Relaxed structures: Co3Al2Si

In Co3Al2Si, the spins of the Co atoms were started parallel, alternating in sign from one plane of Co to the next, or absent. Indices refer to the conventional cell of the ordered crystal (P4/mmm). The atoms, the lattice and the sizes of the moments relaxed in each state.

Co3Al2Si (P4/mmm), spins ferromagnetic, relaxed in PBEsol (VASP):
{"group": "P4/mmm", "cell": {"a": 2.787, "c": 8.48}, "sites": [["Al", "2h", 0.5, 0.5, 0.1679], ["Co", "1a", 0, 0, 0], ["Co", "2g", 0, 0, 0.3469], ["Si", "1d", 0.5, 0.5, 0.5]]}

Co3Al2Si (P4/mmm), spins ferromagnetic, relaxed in r2SCAN (GPAW):
{"group": "P4/mmm", "cell": {"a": 2.8, "c": 8.494}, "sites": [["Al", "2h", 0.5, 0.5, 0.1682], ["Co", "1a", 0, 0, 0], ["Co", "2g", 0, 0, 0.3464], ["Si", "1d", 0.5, 0.5, 0.5]]}

Co3Al2Si (P4/mmm), spins alternating (100) planes, relaxed in PBEsol (VASP):
{"group": "P4/mmm", "cell": {"a": 2.748, "c": 8.719}, "sites": [["Al", "2h", 0.5, 0.5, 0.1678], ["Co", "1a", 0, 0, 0], ["Co", "2g", 0, 0, 0.3488], ["Si", "1d", 0.5, 0.5, 0.5]]}

Co3Al2Si (P4/mmm), spins alternating (110) planes, relaxed in PBEsol (VASP):
{"group": "P4/mmm", "cell": {"a": 2.753, "c": 8.686}, "sites": [["Al", "2h", 0.5, 0.5, 0.1678], ["Co", "1a", 0, 0, 0], ["Co", "2g", 0, 0, 0.3486], ["Si", "1d", 0.5, 0.5, 0.5]]}

Co3Al2Si (P4/mmm), spins alternating (110) planes, relaxed in r2SCAN (GPAW):
{"group": "P4/mmm", "cell": {"a": 2.794, "c": 8.542}, "sites": [["Al", "2h", 0.5, 0.5, 0.1689], ["Co", "1a", 0, 0, 0], ["Co", "2g", 0, 0, 0.3472], ["Si", "1d", 0.5, 0.5, 0.5]]}

Co3Al2Si (P4/mmm), no spin, relaxed in PBEsol (VASP):
{"group": "P4/mmm", "cell": {"a": 2.751, "c": 8.699}, "sites": [["Al", "2h", 0.5, 0.5, 0.1677], ["Co", "1a", 0, 0, 0], ["Co", "2g", 0, 0, 0.3487], ["Si", "1d", 0.5, 0.5, 0.5]]}

Co3Al2Si (P4/mmm), no spin, relaxed in r2SCAN (GPAW):
{"group": "P4/mmm", "cell": {"a": 2.753, "c": 8.738}, "sites": [["Al", "2h", 0.5, 0.5, 0.1675], ["Co", "1a", 0, 0, 0], ["Co", "2g", 0, 0, 0.3485], ["Si", "1d", 0.5, 0.5, 0.5]]}
